Relaxed structures: PbCdSn4S6

Hydrostatic pressure was applied to PbCdSn4S6. The atoms and the lattice relaxed at each pressure.

PbCdSn4S6 (P2/m), unstable to distortion according to a learned potential, relaxed in PBEsol (VASP):
{"group": "P2/m", "cell": {"a": 7.047, "b": 4.053, "c": 9.838, "beta": 90.15}, "sites": [["Cd", "1e", 0.5, 0.5, 0], ["Pb", "1a", 0, 0, 0], ["S", "1c", 0, 0, 0.5], ["S", "1h", 0.5, 0.5, 0.5], ["S", "2m", 0.348, 0, 0.159], ["S", "2n", 0.1818, 0.5, 0.8337], ["Sn", "2m", 0.3362, 0, 0.6695], ["Sn", "2n", 0.1697, 0.5, 0.3324]]}

PbCdSn4S6 (P2/m), unstable to distortion according to a learned potential, relaxed in optPBE-vdW (VASP):
{"group": "P2/m", "cell": {"a": 7.198, "b": 4.151, "c": 10.105, "beta": 90.19}, "sites": [["Cd", "1e", 0.5, 0.5, 0], ["Pb", "1a", 0, 0, 0], ["S", "1c", 0, 0, 0.5], ["S", "1h", 0.5, 0.5, 0.5], ["S", "2m", 0.3458, 0, 0.1604], ["S", "2n", 0.1841, 0.5, 0.8364], ["Sn", "2m", 0.3361, 0, 0.6715], ["Sn", "2n", 0.1715, 0.5, 0.3343]]}

PbCdSn4S6 (P2/m), at 2 GPa, relaxed in r2SCAN (VASP):
{"group": "P2/m", "cell": {"a": 7.062, "b": 4.058, "c": 9.846, "beta": 90.27}, "sites": [["Cd", "1e", 0.5, 0.5, 0], ["Pb", "1a", 0, 0, 0], ["S", "1c", 0, 0, 0.5], ["S", "1h", 0.5, 0.5, 0.5], ["S", "2m", 0.3475, 0, 0.1603], ["S", "2n", 0.1843, 0.5, 0.835], ["Sn", "2m", 0.3363, 0, 0.671], ["Sn", "2n", 0.171, 0.5, 0.3342]]}

PbCdSn4S6 (P2/m), at 2 GPa, relaxed in PBEsol (VASP):
{"group": "P2/m", "cell": {"a": 6.985, "b": 4.014, "c": 9.725, "beta": 90.16}, "sites": [["Cd", "1e", 0.5, 0.5, 0], ["Pb", "1a", 0, 0, 0], ["S", "1c", 0, 0, 0.5], ["S", "1h", 0.5, 0.5, 0.5], ["S", "2m", 0.3483, 0, 0.159], ["S", "2n", 0.1814, 0.5, 0.833], ["Sn", "2m", 0.3358, 0, 0.6684], ["Sn", "2n", 0.169, 0.5, 0.3314]]}

PbCdSn4S6 (P2/m), at 2 GPa, relaxed in optPBE-vdW (VASP):
{"group": "P2/m", "cell": {"a": 7.121, "b": 4.102, "c": 9.981, "beta": 90.12}, "sites": [["Cd", "1e", 0.5, 0.5, 0], ["Pb", "1a", 0, 0, 0], ["S", "1c", 0, 0, 0.5], ["S", "1h", 0.5, 0.5, 0.5], ["S", "2m", 0.3469, 0, 0.1593], ["S", "2n", 0.1814, 0.5, 0.8344], ["Sn", "2m", 0.336, 0, 0.6699], ["Sn", "2n", 0.1699, 0.5, 0.3326]]}

PbCdSn4S6 (P2/m), at 4 GPa, relaxed in r2SCAN (VASP):
{"group": "P2/m", "cell": {"a": 7.005, "b": 4.021, "c": 9.744, "beta": 90.27}, "sites": [["Cd", "1e", 0.5, 0.5, 0], ["Pb", "1a", 0, 0, 0], ["S", "1c", 0, 0, 0.5], ["S", "1h", 0.5, 0.5, 0.5], ["S", "2m", 0.348, 0, 0.16], ["S", "2n", 0.1831, 0.5, 0.8337], ["Sn", "2m", 0.3361, 0, 0.6695], ["Sn", "2n", 0.1699, 0.5, 0.3329]]}

PbCdSn4S6 (P2/m), at 4 GPa, relaxed in PBEsol (VASP):
{"group": "P2/m", "cell": {"a": 6.932, "b": 3.981, "c": 9.62, "beta": 90.19}, "sites": [["Cd", "1e", 0.5, 0.5, 0], ["Pb", "1a", 0, 0, 0], ["S", "1c", 0, 0, 0.5], ["S", "1h", 0.5, 0.5, 0.5], ["S", "2m", 0.3485, 0, 0.1592], ["S", "2n", 0.1814, 0.5, 0.8325], ["Sn", "2m", 0.3356, 0, 0.6676], ["Sn", "2n", 0.1687, 0.5, 0.3307]]}

PbCdSn4S6 (P2/m), at 4 GPa, relaxed in optPBE-vdW (VASP):
{"group": "P2/m", "cell": {"a": 7.058, "b": 4.061, "c": 9.868, "beta": 90.14}, "sites": [["Cd", "1e", 0.5, 0.5, 0], ["Pb", "1a", 0, 0, 0], ["S", "1c", 0, 0, 0.5], ["S", "1h", 0.5, 0.5, 0.5], ["S", "2m", 0.3473, 0, 0.1592], ["S", "2n", 0.1809, 0.5, 0.8336], ["Sn", "2m", 0.3358, 0, 0.6688], ["Sn", "2n", 0.1691, 0.5, 0.3316]]}

PbCdSn4S6 (P2/m), at 6 GPa, relaxed in r2SCAN (VASP):
{"group": "P2/m", "cell": {"a": 6.957, "b": 3.989, "c": 9.642, "beta": 90.3}, "sites": [["Cd", "1e", 0.5, 0.5, 0], ["Pb", "1a", 0, 0, 0], ["S", "1c", 0, 0, 0.5], ["S", "1h", 0.5, 0.5, 0.5], ["S", "2m", 0.3482, 0, 0.1601], ["S", "2n", 0.1826, 0.5, 0.8329], ["Sn", "2m", 0.3358, 0, 0.6685], ["Sn", "2n", 0.1694, 0.5, 0.332]]}

PbCdSn4S6 (P2/m), at 6 GPa, relaxed in PBEsol (VASP):
{"group": "P2/m", "cell": {"a": 6.887, "b": 3.954, "c": 9.517, "beta": 90.21}, "sites": [["Cd", "1e", 0.5, 0.5, 0], ["Pb", "1a", 0, 0, 0], ["S", "1c", 0, 0, 0.5], ["S", "1h", 0.5, 0.5, 0.5], ["S", "2m", 0.3487, 0, 0.1594], ["S", "2n", 0.1816, 0.5, 0.8321], ["Sn", "2m", 0.3354, 0, 0.6669], ["Sn", "2n", 0.1684, 0.5, 0.3303]]}

PbCdSn4S6 (P2/m), at 6 GPa, relaxed in optPBE-vdW (VASP):
{"group": "P2/m", "cell": {"a": 7.003, "b": 4.026, "c": 9.764, "beta": 90.16}, "sites": [["Cd", "1e", 0.5, 0.5, 0], ["Pb", "1a", 0, 0, 0], ["S", "1c", 0, 0, 0.5], ["S", "1h", 0.5, 0.5, 0.5], ["S", "2m", 0.3475, 0, 0.1593], ["S", "2n", 0.1808, 0.5, 0.8331], ["Sn", "2m", 0.3355, 0, 0.6679], ["Sn", "2n", 0.1687, 0.5, 0.3309]]}

PbCdSn4S6 (P2/m), at 8 GPa, relaxed in r2SCAN (VASP):
{"group": "P2/m", "cell": {"a": 6.915, "b": 3.961, "c": 9.548, "beta": 90.33}, "sites": [["Cd", "1e", 0.5, 0.5, 0], ["Pb", "1a", 0, 0, 0], ["S", "1c", 0, 0, 0.5], ["S", "1h", 0.5, 0.5, 0.5], ["S", "2m", 0.3484, 0, 0.1603], ["S", "2n", 0.1825, 0.5, 0.8324], ["Sn", "2m", 0.3356, 0, 0.6677], ["Sn", "2n", 0.169, 0.5, 0.3314]]}

PbCdSn4S6 (P2/m), at 8 GPa, relaxed in PBEsol (VASP):
{"group": "P2/m", "cell": {"a": 6.85, "b": 3.934, "c": 9.408, "beta": 90.19}, "sites": [["Cd", "1e", 0.5, 0.5, 0], ["Pb", "1a", 0, 0, 0], ["S", "1c", 0, 0, 0.5], ["S", "1h", 0.5, 0.5, 0.5], ["S", "2m", 0.3488, 0, 0.1597], ["S", "2n", 0.1817, 0.5, 0.8317], ["Sn", "2m", 0.3353, 0, 0.6663], ["Sn", "2n", 0.1682, 0.5, 0.3301]]}

PbCdSn4S6 (P2/m), at 8 GPa, relaxed in optPBE-vdW (VASP):
{"group": "P2/m", "cell": {"a": 6.955, "b": 3.995, "c": 9.667, "beta": 90.2}, "sites": [["Cd", "1e", 0.5, 0.5, 0], ["Pb", "1a", 0, 0, 0], ["S", "1c", 0, 0, 0.5], ["S", "1h", 0.5, 0.5, 0.5], ["S", "2m", 0.3477, 0, 0.1595], ["S", "2n", 0.181, 0.5, 0.8328], ["Sn", "2m", 0.3353, 0, 0.6674], ["Sn", "2n", 0.1685, 0.5, 0.3304]]}
